Relaxed structures: InBiS2

Hydrostatic pressure was applied to InBiS2. The atoms and the lattice relaxed at each pressure.

InBiS2 (P-6m2), at 1.5 GPa, relaxed in PBEsol:
{"group": "P-6m2", "cell": {"a": 3.749, "c": 8.753}, "sites": [["Bi", "1d", "1/3", "2/3", 0.5], ["In", "1a", 0, 0, 0], ["S", "2g", 0, 0, 0.3003]]}

InBiS2 (P-6m2), at 3 GPa, relaxed in PBEsol:
{"group": "P-6m2", "cell": {"a": 3.673, "c": 8.733}, "sites": [["Bi", "1d", "1/3", "2/3", 0.5], ["In", "1a", 0, 0, 0], ["S", "2g", 0, 0, 0.2968]]}

InBiS2 (P-6m2), at 6 GPa, relaxed in PBEsol:
{"group": "P-6m2", "cell": {"a": 3.554, "c": 8.694}, "sites": [["Bi", "1d", "1/3", "2/3", 0.5], ["In", "1a", 0, 0, 0], ["S", "2g", 0, 0, 0.2914]]}
